Relaxed structures: Sr3Zn2Sn2

One point defect at a time was put into Sr3Zn2Sn2: Sr vacancy (12-fold site); Sn interstitial. The perfect cell has 35 atoms. Its lattice was held, and the atoms relaxed.

Sr3Zn2Sn2 (Immm), relaxed in r2SCAN+SOC:
{"group": "Immm", "cell": {"a": 4.596, "b": 4.878, "c": 19.333}, "sites": [["Sn", "4j", 0, 0.5, 0.1362], ["Sr", "2a", 0, 0, 0], ["Sr", "4j", 0, 0.5, 0.3185], ["Zn", "4i", 0, 0, 0.4362]]}

A neutral Sr vacancy (12-fold site) in Sr3Zn2Sn2 (Immm), 35-atom cell, relaxed in r2SCAN:
{"group": "C2/m", "cell": {"a": 14.639, "b": 19.32, "c": 10.415, "beta": 132.58}, "sites": [["Sn", "4g", 0, 0.1334, 0], ["Sn", "8j", 0.1039, 0.3639, 0.4038], ["Sn", "8j", 0.2041, 0.1364, 0.8064], ["Sr", "4g", 0, 0.3137, 0], ["Sr", "4i", 0.1, 0.5, 0.9], ["Sr", "4i", 0.2011, 0, 0.3022], ["Sr", "8j", 0.097, 0.1773, 0.4034], ["Sr", "8j", 0.1959, 0.3173, 0.7953], ["Zn", "4h", 0, 0.436, 0.5], ["Zn", "8j", 0.113, 0.0646, 0.9168], ["Zn", "8j", 0.1883, 0.435, 0.2799]]}

A neutral Sr vacancy (12-fold site) in Sr3Zn2Sn2 (Immm), 35-atom cell, relaxed in PBEsol:
{"group": "C2/m", "cell": {"a": 14.499, "b": 19.15, "c": 10.307, "beta": 132.9}, "sites": [["Sn", "4h", 0, 0.1343, 0.5], ["Sn", "8j", 0.1035, 0.3632, 0.9036], ["Sn", "8j", 0.2034, 0.1364, 0.3055], ["Sr", "4h", 0, 0.3139, 0.5], ["Sr", "4i", 0.1001, 0.5, 0.3997], ["Sr", "4i", 0.2006, 0, 0.8027], ["Sr", "8j", 0.0974, 0.1783, 0.9028], ["Sr", "8j", 0.1964, 0.3167, 0.2957], ["Zn", "4g", 0, 0.4359, 0], ["Zn", "8j", 0.112, 0.0644, 0.4158], ["Zn", "8j", 0.189, 0.4353, 0.7814]]}

A neutral Sr vacancy (12-fold site) in Sr3Zn2Sn2 (Immm), 35-atom cell, relaxed in r2SCAN+SOC:
{"group": "C2/m", "cell": {"a": 14.626, "b": 19.333, "c": 10.406, "beta": 132.57}, "sites": [["Sn", "4h", 0, 0.1335, 0.5], ["Sn", "8j", 0.1038, 0.3637, 0.9036], ["Sn", "8j", 0.2041, 0.1365, 0.3065], ["Sr", "4h", 0, 0.3138, 0.5], ["Sr", "4i", 0.1, 0.5, 0.3999], ["Sr", "4i", 0.2012, 0, 0.8023], ["Sr", "8j", 0.0971, 0.1773, 0.9033], ["Sr", "8j", 0.196, 0.3172, 0.2953], ["Zn", "4g", 0, 0.4361, 0], ["Zn", "8j", 0.113, 0.0645, 0.4168], ["Zn", "8j", 0.1884, 0.4351, 0.78]]}

A neutral Sn interstitial in Sr3Zn2Sn2 (Immm), 35-atom cell, relaxed in r2SCAN:
36
Lattice="9.2012 -4.8804 0 4.6006 9.7608 0 6.9009 2.4402 9.6599" pbc="T T T"
Sr 4.618 -0.15 0.072
Sr 9.178 -0.113 0.069
Sr 4.564 4.809 0.067
Sr 8.746 4.75 0.185
Sr 5.023 9.617 0.172
Sn 11.485 2.328 1.234
Zn 6.879 -2.681 1.278
Zn 6.848 2.288 1.292
Zn 2.317 2.38 1.316
Zn 6.893 7.211 1.32
Sn 9.201 -2.552 2.692
Sn 4.595 2.343 2.686
Sn 9.175 7.189 2.744
Sn 9.081 2.318 2.816
Sn 13.873 2.347 2.861
Sr 6.869 -0.181 3.549
Sr 11.474 -0.119 3.613
Sr 11.492 4.793 3.58
Sr 6.932 9.684 3.628
Sr 6.872 4.776 3.655
Sr 13.806 -2.49 6.105
Sr 9.211 2.332 6.241
Sr 9.197 7.239 6.225
Sr 13.767 7.217 6.205
Sr 13.774 2.313 6.299
Sn 11.515 9.687 7.043
Sn 11.46 -0.128 7.092
Sn 6.929 4.791 7.133
Sn 11.487 4.791 7.099
Sn 16.053 4.805 7.091
Zn 18.397 4.951 8.291
Zn 13.785 -0.096 8.456
Zn 9.222 4.773 8.506
Zn 13.749 4.77 8.511
Zn 13.794 9.644 8.527
Zn 18.384 7.319 9.248

A neutral Sn interstitial in Sr3Zn2Sn2 (Immm), 35-atom cell, relaxed in PBEsol:
36
Lattice="9.1207 -4.8007 0 4.5604 9.6015 0 6.8405 2.4004 9.5752" pbc="T T T"
Sr 4.573 -0.136 0.074
Sr 9.099 -0.112 0.067
Sr 4.53 4.719 0.063
Sr 8.657 4.663 0.185
Sr 4.993 9.462 0.173
Sn 11.387 2.289 1.221
Zn 6.817 -2.632 1.264
Zn 6.79 2.243 1.286
Zn 2.295 2.356 1.305
Zn 6.83 7.084 1.315
Sn 9.118 -2.515 2.674
Sn 4.555 2.301 2.674
Sn 9.094 7.066 2.721
Sn 9.004 2.271 2.801
Sn 13.75 2.309 2.841
Sr 6.806 -0.181 3.523
Sr 11.389 4.714 3.549
Sr 11.376 -0.122 3.592
Sr 6.81 4.692 3.635
Sr 6.875 9.525 3.603
Sr 13.686 -2.448 6.047
Sr 13.643 7.1 6.137
Sr 9.134 2.296 6.182
Sr 13.654 2.284 6.231
Sr 9.115 7.116 6.163
Sn 11.365 -0.134 7.034
Sn 11.387 4.712 7.021
Sn 15.911 4.732 7.023
Sn 11.417 9.536 6.98
Sn 6.864 4.704 7.067
Zn 18.236 4.845 8.215
Zn 13.664 -0.043 8.384
Zn 9.143 4.706 8.433
Zn 13.627 4.69 8.434
Zn 13.673 9.482 8.451
Zn 18.224 7.208 9.152

A neutral Sn interstitial in Sr3Zn2Sn2 (Immm), 35-atom cell, relaxed in r2SCAN+SOC:
36
Lattice="9.1924 -4.8778 0 4.5962 9.7556 0 6.8943 2.4389 9.6665" pbc="T T T"
Sr 4.614 -0.147 0.072
Sr 9.172 -0.113 0.069
Sr 4.558 4.802 0.066
Sr 8.735 4.747 0.18
Sr 5.021 9.616 0.169
Sn 11.475 2.33 1.235
Zn 6.873 -2.679 1.278
Zn 6.84 2.286 1.292
Zn 2.316 2.378 1.314
Zn 6.887 7.207 1.319
Sn 9.193 -2.551 2.694
Sn 4.591 2.341 2.694
Sn 9.166 7.185 2.744
Sn 9.072 2.317 2.818
Sn 13.86 2.348 2.862
Sr 6.863 -0.182 3.552
Sr 11.463 -0.119 3.614
Sr 11.48 4.79 3.58
Sr 6.927 9.679 3.631
Sr 6.864 4.773 3.656
Sr 13.791 -2.489 6.116
Sr 9.202 2.333 6.244
Sr 9.189 7.235 6.228
Sr 13.753 7.212 6.208
Sr 13.76 2.311 6.302
Sn 11.505 9.681 7.048
Sn 11.449 -0.126 7.096
Sn 6.922 4.789 7.134
Sn 11.476 4.787 7.101
Sn 16.037 4.799 7.094
Zn 18.379 4.95 8.299
Zn 13.772 -0.1 8.463
Zn 9.214 4.776 8.513
Zn 13.736 4.766 8.518
Zn 13.78 9.64 8.533
Zn 18.367 7.313 9.268
